Relaxed structures: CoNiAl2

Films of CoNiAl2 with (110) faces were cut to different thicknesses. Each has the bulk's composition, and bare surfaces. The in-plane lattice was held at the bulk's, and all atoms relaxed.

CoNiAl2 (P4/mmm), relaxed in r2SCAN (VASP):
{"group": "P4/mmm", "cell": {"a": 2.825, "c": 5.754}, "sites": [["Al", "2g", 0, 0, 0.2468], ["Co", "1c", 0.5, 0.5, 0], ["Ni", "1d", 0.5, 0.5, 0.5]]}

The (110) surface of CoNiAl2 (P4/mmm), 4.0 Å film, relaxed in r2SCAN (VASP):
8
Lattice="3.995 0 0 0 5.7562 0 0 0 14.999" pbc="T T F"
Al 1.997 1.409 6.439
Al 1.997 4.347 6.439
Co 0 0 6.556
Ni 0 2.878 6.593
Co 1.997 0 8.443
Ni 1.997 2.878 8.406
Al 0 1.409 8.56
Al 0 4.347 8.56

The (110) surface of CoNiAl2 (P4/mmm), 6.0 Å film, relaxed in r2SCAN (VASP):
12
Lattice="3.995 0 0 0 5.7562 0 0 0 16.9979" pbc="T T F"
Al 1.997 1.418 6.406
Al 1.997 4.338 6.406
Co 0 0 6.572
Ni 0 2.878 6.611
Co 1.997 0 8.499
Al 0 1.398 8.499
Ni 1.997 2.878 8.499
Al 0 4.358 8.499
Co 0 0 10.426
Ni 0 2.878 10.387
Al 1.997 1.418 10.592
Al 1.997 4.338 10.592

The (110) surface of CoNiAl2 (P4/mmm), 8.0 Å film, relaxed in r2SCAN (VASP):
16
Lattice="3.995 0 0 0 5.7562 0 0 0 18.9969" pbc="T T F"
Al 1.997 1.415 6.401
Al 1.997 4.341 6.401
Co 0 0 6.577
Ni 0 2.878 6.599
Co 1.997 0 8.521
Al 0 1.404 8.489
Ni 1.997 2.878 8.522
Al 0 4.352 8.489
Co 0 0 10.476
Al 1.997 1.404 10.508
Ni 0 2.878 10.475
Al 1.997 4.352 10.508
Co 1.997 0 12.42
Ni 1.997 2.878 12.398
Al 0 1.415 12.596
Al 0 4.341 12.596
